Crystal record: RbBe3ZnPAs2 (Pmm2)

This crystal was derived from CsMg3ZnPAs2 (Pmm2) by replacing Cs by Rb, then replacing Mg by Be.

How was it computed?
Our DFT code relaxed the cell in r2SCAN, with our DFT code's soft PAW datasets, plane waves to 500 eV, Gaussian smearing of 0.02 eV. A copy was also relaxed with the hybrid HSE06 (our DFT code) and PBEsol (our DFT code).

Computing times, on virtual CPUs of a shared AMD EPYC server
Method | k-points | One run
r2SCAN (our DFT code) | 7×6×3 | 59 s on 1 CPU
r2SCAN (VASP) | 7×6×3 | not given
PBEsol (our DFT code) | 7×6×3 | 27 s on 1 CPU
mBEEF (VASP) | 7×6×3 | not given
r2SCANh (our DFT code) | 4×4×2 | 1.7 min on 1 CPU
HSE06 (our DFT code) | 4×4×2 | 70 s on 1 CPU
One run is the wall time to compute the 8-atom cell from scratch, at fixed geometry with those k-points, plus any analysis of its bands, orbitals and charges, which differs between methods. Semilocal runs correct the energies, forces and stresses of r2SCANh (our DFT code) and HSE06 (our DFT code) for a coarse k-mesh, and a single run's time leaves them out.

A machine-learned potential finds that this structure, once disturbed, distorts and gains at least 11 meV per atom. The formation energy's elemental references include orthorhombic P. The HSE06 k-mesh is coarse, which can put its gap about 0.1 eV off.

Where are the atoms?
The crystal is orthorhombic (Pmm2). Its primitive cell in POSCAR format:
RbBe3ZnPAs2
1.0
3.8692 0 0
0 3.8019 0
0 0 10.0692
Be P Zn As Rb
3 1 1 2 1
Direct
0 0.5 0.353
0.5 0 0.3554
0.5 0 0.6474
0 0 0.4858
0 0.5 0.6361
0.5 0.5 0.2341
0.5 0.5 0.775
0 0 0.0067

What does the calculation predict?
Property | r2SCAN | HSE06 | PBEsol
Band gap (eV) | 0.72 | 1.10 | 0.37
Formation energy (eV/atom) | −0.363 | −0.337 | −0.263
Volume per atom (Å³) | 18.52 | 18.61 | 17.98
Harmonic-mean electron mass (m_e) | 0.285 | 0.309 | 0.249
Harmonic-mean hole mass (m_e) | 0.30 | 0.29 | 0.26
Highest TO phonon at Γ (cm⁻¹) | n/a | n/a | 524

In r2SCAN the gap is nearly direct; the valence edge is mainly As p and P p; the conduction edge is mainly Be s and Be p. r2SCAN+D4 in our DFT code has no result, as its dispersion term jumps near this geometry.

What is known of its stability?
At 0 K, PBEsol finds it unstable, with imaginary vibration at the zone centre (down to 136i cm⁻¹).